Relaxed structures: PtSb

Films of PtSb with (11-20) faces were cut to different thicknesses. Each has the bulk's composition, and bare surfaces. The in-plane lattice was held at the bulk's, and all atoms relaxed.

The (11-20) surface of PtSb (P63/mmc), 10.6 Å film, relaxed in PBE (VASP):
20
Lattice="5.5372 0 0 0 7.3212 0 0 0 21.4516" pbc="T T F"
Sb 4.153 1.348 6.484
Sb 1.384 5.973 6.484
Pt 0 3.661 6.873
Pt 2.769 3.661 6.873
Pt 0 0 8.551
Pt 2.769 0 8.551
Sb 1.384 2.339 8.683
Sb 4.153 4.982 8.683
Sb 4.153 1.201 10.726
Pt 0 3.661 10.726
Pt 2.769 3.661 10.726
Sb 1.384 6.121 10.726
Sb 1.384 2.339 12.769
Sb 4.153 4.982 12.769
Pt 0 0 12.901
Pt 2.769 0 12.901
Pt 0 3.661 14.579
Pt 2.769 3.661 14.579
Sb 4.153 1.348 14.967
Sb 1.384 5.973 14.967
